Relaxed structures: HfPd2In

One point defect at a time was put into HfPd2In: In-on-Pd antisite; Hf vacancy. The perfect cell has 32 atoms. Its lattice was held, and the atoms relaxed.

A neutral Hf vacancy in HfPd2In (P4/mmm), 32-atom cell, relaxed in r2SCAN:
{"group": "I4/mmm", "cell": {"a": 9.52, "c": 12.781}, "sites": [["Hf", "2b", 0, 0, 0.5], ["Hf", "4c", 0, 0.5, 0], ["Hf", "8h", 0.2404, 0.2404, 0], ["In", "4d", 0, 0.5, 0.25], ["In", "4e", 0, 0, 0.2366], ["In", "8f", 0.25, 0.25, 0.25], ["Pd", "16n", 0, 0.2462, 0.3859], ["Pd", "16n", 0, 0.2608, 0.124]]}

A neutral Hf vacancy in HfPd2In (P4/mmm), 32-atom cell, relaxed in PBEsol:
{"group": "I4/mmm", "cell": {"a": 9.468, "c": 12.655}, "sites": [["Hf", "2b", 0, 0, 0.5], ["Hf", "4c", 0, 0.5, 0], ["Hf", "8h", 0.2406, 0.2406, 0], ["In", "4d", 0, 0.5, 0.25], ["In", "4e", 0, 0, 0.2372], ["In", "8f", 0.25, 0.25, 0.25], ["Pd", "16n", 0, 0.2462, 0.3853], ["Pd", "16n", 0, 0.2596, 0.1236]]}
